Relaxed structures: Sr2TiNbO6

In Sr2TiNbO6, a fraction x of the Sr atoms was replaced by Ba. Every composition used one cell of 10 atoms with 2 of these sites, and the atoms and the lattice relaxed.

Ba2TiNbO6 (P4/mmm), relaxed in PBE (Quantum ESPRESSO):
{"group": "P4/mmm", "cell": {"a": 5.765, "c": 4.088}, "sites": [["Ba", "2e", 0, 0.5, 0.5], ["Nb", "1c", 0.5, 0.5, 0], ["O", "1b", 0, 0, 0.5], ["O", "1d", 0.5, 0.5, 0.5], ["O", "4j", 0.2504, 0.2504, 0], ["Ti", "1a", 0, 0, 0]]}
